Relaxed structures: Sr4Ti3O10

In Sr4Ti3O10, every Ti atom was replaced by V or Hf. Each began in the structure of Sr4Ti3O10, and the atoms and the lattice relaxed within its symmetry.

Sr4Ti3O10 (I4/mmm), relaxed in PBE:
{"group": "I4/mmm", "cell": {"a": 3.935, "c": 28.327}, "sites": [["O", "4c", 0, 0.5, 0], ["O", "4e", 0, 0, 0.0695], ["O", "4e", 0, 0, 0.2095], ["O", "8g", 0, 0.5, 0.1391], ["Sr", "4e", 0, 0, 0.2977], ["Sr", "4e", 0, 0, 0.4316], ["Ti", "2a", 0, 0, 0], ["Ti", "4e", 0, 0, 0.1404]]}

Sr4Hf3O10 (I4/mmm), held on the lattice of Sr4Ti3O10, relaxed in PBE:
{"group": "I4/mmm", "cell": {"a": 3.935, "c": 28.327}, "sites": [["Hf", "2a", 0, 0, 0], ["Hf", "4e", 0, 0, 0.1433], ["O", "4c", 0, 0.5, 0], ["O", "4e", 0, 0, 0.0713], ["O", "4e", 0, 0, 0.2153], ["O", "8g", 0, 0.5, 0.1405], ["Sr", "4e", 0, 0, 0.2957], ["Sr", "4e", 0, 0, 0.43]]}
